Relaxed structures: Y5PtAu4

Films of Y5PtAu4 were cut with (110) or (101) faces. Each has the bulk's composition, and bare surfaces. Indices refer to the conventional cell of the ordered crystal (P4/mmm). On the cubic axes of the simpler crystal in which Pt and Au aren't told apart, (110) is of the type {110} and (101) is of the type {510}. The in-plane lattice was held at the bulk's, and all atoms relaxed.

Y5PtAu4 (P4/mmm), relaxed in PBEsol:
{"group": "P4/mmm", "cell": {"a": 3.541, "c": 17.556}, "sites": [["Au", "2h", 0.5, 0.5, 0.1004], ["Au", "2h", 0.5, 0.5, 0.3026], ["Pt", "1d", 0.5, 0.5, 0.5], ["Y", "1a", 0, 0, 0], ["Y", "2g", 0, 0, 0.2023], ["Y", "2g", 0, 0, 0.4051]]}

The (110) surface of Y5PtAu4 (P4/mmm), 10.0 Å film, relaxed in r2SCAN:
40
Lattice="17.6644 0 0 0 5.0647 0 0 0 20.5108" pbc="T T F"
Y 0 2.532 6.37
Y 3.558 2.532 6.385
Y 14.107 2.532 6.385
Y 7.146 2.532 6.483
Y 10.519 2.532 6.483
Au 1.776 0 6.66
Au 5.317 0 6.684
Au 12.348 0 6.684
Au 15.888 0 6.66
Pt 8.832 0 6.808
Au 1.764 2.532 8.782
Au 5.283 2.532 8.817
Pt 8.832 2.532 8.827
Au 12.381 2.532 8.817
Au 15.901 2.532 8.782
Y 0 0 9.025
Y 3.55 0 9.023
Y 7.141 0 9.048
Y 10.524 0 9.048
Y 14.114 0 9.023
Y 0 2.532 11.485
Y 3.55 2.532 11.488
Y 7.141 2.532 11.463
Y 10.524 2.532 11.463
Y 14.114 2.532 11.488
Au 1.764 0 11.729
Au 5.283 0 11.694
Pt 8.832 0 11.684
Au 12.381 0 11.694
Au 15.901 0 11.729
Pt 8.832 2.532 13.702
Au 5.317 2.532 13.826
Au 12.348 2.532 13.826
Au 1.776 2.532 13.851
Au 15.888 2.532 13.851
Y 7.146 0 14.028
Y 10.519 0 14.028
Y 0 0 14.141
Y 3.558 0 14.126
Y 14.107 0 14.126

The (110) surface of Y5PtAu4 (P4/mmm), 10.0 Å film, relaxed in PBEsol:
40
Lattice="17.5555 0 0 0 5.0075 0 0 0 20.5108" pbc="T T F"
Y 0 2.504 6.398
Y 3.54 2.504 6.417
Y 14.016 2.504 6.417
Y 7.105 2.504 6.497
Y 10.451 2.504 6.497
Au 1.766 0 6.714
Au 5.288 0 6.737
Au 12.268 0 6.737
Au 15.789 0 6.714
Pt 8.778 0 6.841
Au 1.75 2.504 8.781
Au 5.261 2.504 8.814
Pt 8.778 2.504 8.821
Au 12.294 2.504 8.814
Au 15.805 2.504 8.781
Y 0 0 9.048
Y 3.533 0 9.045
Y 14.023 0 9.045
Y 7.1 0 9.065
Y 10.456 0 9.065
Y 7.1 2.504 11.446
Y 10.456 2.504 11.446
Y 0 2.504 11.463
Y 3.533 2.504 11.466
Y 14.023 2.504 11.466
Au 1.75 0 11.73
Au 5.261 0 11.697
Pt 8.778 0 11.69
Au 12.294 0 11.697
Au 15.805 0 11.73
Pt 8.778 2.504 13.669
Au 1.766 2.504 13.797
Au 5.288 2.504 13.774
Au 12.268 2.504 13.774
Au 15.789 2.504 13.797
Y 7.105 0 14.014
Y 10.451 0 14.014
Y 0 0 14.113
Y 3.54 0 14.094
Y 14.016 0 14.094

The (101) surface of Y5PtAu4 (P4/mmm), 10.4 Å film, relaxed in r2SCAN:
30
Lattice="18.0237 0 0 0 3.5813 0 0 0 22.7534" pbc="T T F"
Au 1.3 1.791 6.53
Y 9.896 0 6.901
Au 4.655 1.791 7.089
Y 13.608 0 7.332
Y 17.293 0 7.814
Y 2.722 0 8.396
Pt 8.5 1.791 8.461
Au 11.649 1.791 8.623
Y 6.334 0 8.895
Au 15.264 1.791 9.011
Au 0.64 1.791 9.95
Y 9.61 0 10.417
Au 3.972 1.791 10.451
Y 13.171 0 10.761
Y 16.615 0 11.377
Pt 7.603 1.791 11.377
Y 2.036 0 11.993
Y 5.597 0 12.336
Au 11.235 1.791 12.303
Au 14.567 1.791 12.803
Au 17.967 1.791 13.742
Y 8.873 0 13.858
Au 3.558 1.791 14.13
Pt 6.707 1.791 14.292
Y 12.485 0 14.357
Y 15.938 0 14.94
Y 1.599 0 15.421
Au 10.552 1.791 15.665
Y 5.311 0 15.853
Au 13.907 1.791 16.223

The (101) surface of Y5PtAu4 (P4/mmm), 10.4 Å film, relaxed in PBEsol:
30
Lattice="17.909 0 0 0 3.5408 0 0 0 22.7534" pbc="T T F"
Au 1.303 1.77 6.58
Y 9.845 0 6.933
Au 4.634 1.77 7.156
Y 13.533 0 7.411
Y 17.183 0 7.823
Y 2.703 0 8.414
Pt 8.456 1.77 8.496
Au 11.561 1.77 8.664
Y 6.292 0 8.94
Au 15.196 1.77 9.088
Au 0.623 1.77 9.943
Y 9.567 0 10.423
Au 3.959 1.77 10.452
Y 13.085 0 10.783
Y 16.51 0 11.377
Pt 7.555 1.77 11.377
Y 2.026 0 11.97
Y 5.544 0 12.331
Au 11.151 1.77 12.301
Au 14.487 1.77 12.811
Au 17.823 1.77 13.665
Y 8.818 0 13.813
Au 3.549 1.77 14.089
Y 12.407 0 14.339
Pt 6.654 1.77 14.258
Y 15.836 0 14.93
Y 1.577 0 15.342
Au 10.476 1.77 15.597
Y 5.265 0 15.82
Au 13.807 1.77 16.173
